Relaxed structures: Ti2ZrMoSe8

In Ti2ZrMoSe8, a fraction x of the Se atoms was replaced by S. Every composition used one cell of 12 atoms with 8 of these sites, and the atoms and the lattice relaxed.

Ti2ZrMoSe6S2 (C2), spin-polarized, relaxed in rVV10:
{"group": "C2", "cell": {"a": 12.19, "b": 7.155, "c": 6.179, "beta": 90.37}, "sites": [["Mo", "2b", 0, 0.5028, 0.5], ["S", "4c", 0.1184, 0.7418, 0.6784], ["Se", "4c", 0.1312, 0.0015, 0.1545], ["Se", "4c", 0.1313, 0.5002, 0.1665], ["Se", "4c", 0.1326, 0.2597, 0.6716], ["Ti", "2a", 0, 0.2571, 0], ["Ti", "2a", 0, 0.7431, 0], ["Zr", "2b", 0, 0.9905, 0.5]]}

Ti2ZrMoSe3S5 (Cm), spin-polarized, relaxed in rVV10:
{"group": "Cm", "cell": {"a": 11.919, "b": 7.056, "c": 6.107, "beta": 91.04}, "sites": [["Mo", "2a", 0.0003, 0.5, 0.496], ["S", "2a", 0.1219, 0, 0.155], ["S", "4b", 0.1221, 0.2596, 0.6795], ["S", "4b", 0.3787, 0.2403, 0.3233], ["Se", "2a", 0.1374, 0.5, 0.1709], ["Se", "2a", 0.365, 0.5, 0.8391], ["Se", "2a", 0.3659, 0, 0.8328], ["Ti", "4b", 0.002, 0.2533, 0.0021], ["Zr", "2a", 0.0039, 0, 0.4965]]}

Ti2ZrMoSeS7 (Cm), spin-polarized, relaxed in rVV10:
{"group": "Cm", "cell": {"a": 11.686, "b": 6.995, "c": 6.05, "beta": 90.26}, "sites": [["Mo", "2a", 0.0007, 0.5, 0.505], ["S", "2a", 0.1234, 0.5, 0.1635], ["S", "2a", 0.1253, 0, 0.1554], ["S", "2a", 0.3777, 0.5, 0.8461], ["S", "4b", 0.1272, 0.2602, 0.6728], ["S", "4b", 0.3752, 0.2403, 0.3229], ["Se", "2a", 0.3618, 0, 0.8321], ["Ti", "4b", 0.0039, 0.2528, 0.0025], ["Zr", "2a", 0.4987, 0.5, 0.5013]]}

Ti2ZrMoS8 (C2/m), spin-polarized, relaxed in r2SCAN+rVV10:
{"group": "C2/m", "cell": {"a": 11.568, "b": 6.92, "c": 5.986, "beta": 90.27}, "sites": [["Mo", "2d", 0, 0.5, 0.5], ["S", "4i", 0.1231, 0, 0.1534], ["S", "4i", 0.1231, 0.5, 0.1653], ["S", "8j", 0.126, 0.2598, 0.675], ["Ti", "4g", 0, 0.2562, 0], ["Zr", "2c", 0, 0, 0.5]]}

Ti2ZrMoS8 (C2/m), spin-polarized, relaxed in rVV10:
{"group": "C2/m", "cell": {"a": 11.543, "b": 6.967, "c": 6.02, "beta": 90.16}, "sites": [["Mo", "2d", 0, 0.5, 0.5], ["S", "4i", 0.1251, 0, 0.153], ["S", "4i", 0.1254, 0.5, 0.1661], ["S", "8j", 0.1284, 0.26, 0.6741], ["Ti", "4g", 0, 0.2563, 0], ["Zr", "2c", 0, 0, 0.5]]}
